Relaxed structures: AlN

In AlN, a fraction x of the Al atoms was replaced by B. Every composition used one cell of 12 atoms with 6 of these sites, and the atoms and the lattice relaxed.

Al2BN3 (Cmc21), relaxed in PBEsol (VASP):
{"group": "Cmc2_1", "cell": {"a": 8.862, "b": 5.094, "c": 4.645}, "sites": [["Al", "8b", 0.1611, 0.1731, 0.0054], ["B", "4a", 0, 0.3465, 0.5003], ["N", "4a", 0, 0.3739, 0.1524], ["N", "8b", 0.1474, 0.1878, 0.5982]]}
